Computed properties of TaTiW4 (C2/m)

TaTiW4 was derived from TaNbW4 (C2/m) by replacing Nb by Ti.

Method
Structure relaxed by r2SCAN in the program VASP. Also run on that structure: RPA@r2SCAN (VASP). Relaxed separately: PBEsol (GPAW) and the machine-learned potential PET-MAD-S 1.6.

Computing times, on virtual CPUs of a shared Intel Xeon server
Method | k-points | One run
r2SCAN (VASP) | 13×13×6 | not given
r2SCAN (GPAW) | 13×13×6 | 15 min on 8 CPUs
PBEsol (GPAW) | 13×13×6 | 4.6 min on 8 CPUs
RPA@r2SCAN (VASP) | n/a | not given
PET-MAD-S 1.6 | n/a | under 1 s on 1 CPU
PBEsol+DMFT (w2dynamics) | 12×12×6 | not given
One run is the wall time to compute the 6-atom cell from scratch, at fixed geometry with those k-points, plus any analysis of its bands, orbitals and charges, which differs between methods. The RPA's time for a cell covers about twenty starts of its program, on the primitive cell and several k-meshes, which count as one run. DMFT's k-points and times are for primitive cells, which can have fewer atoms, and one run covers its bands and all the iterations of its loop.

The RPA's numerical error is about 5 meV per atom in a crystal with a clear gap and 15 in one without, or at times three times that, so it doesn't resolve smaller differences. The density of states is a broadened average over interpolated bands, and can be 20% or more from the value at the Fermi level itself.

Structure
The crystal is monoclinic (C2/m). Its primitive cell in extended XYZ format, in Å:
6
Lattice="5.0861 -1.5893 0.013 5.0861 1.5893 0.013 -1.9986 0 6.032" pbc="T T T"
Ti -0.999 0 3.016
Ta 0 0 0
W 3.012 0 1.004
W 5.161 0 5.054
W 2.005 0 4.006
W 6.169 0 2.052

Stability
At 0 K, PET-MAD-S 1.6 finds no imaginary vibration in a supercell of 48 atoms.

Properties
Formation energy (eV/atom): r2SCAN gives −0.079, PBEsol gives −0.088, RPA@r2SCAN gives −0.048, PET-MAD-S 1.6 gives −0.107
Volume per atom (Å³): r2SCAN gives 16.27, PBEsol gives 15.93, PET-MAD-S 1.6 gives 16.31
Bulk modulus (GPa): PET-MAD-S 1.6 gives 198
Density of states at E_F (states/eV per atom): r2SCAN gives 0.67, PBEsol gives 0.66

It has no band gap in r2SCAN. Dynamical mean-field theory (PBEsol+DMFT in w2dynamics; U = 3.7 eV and J = 0.57 eV on Ti d) describes the paramagnet at 600 K. Such results depend on U and J. The paramagnet is a Fermi liquid. It has a mass enhancement of 1.0 and no large unscreened d moment.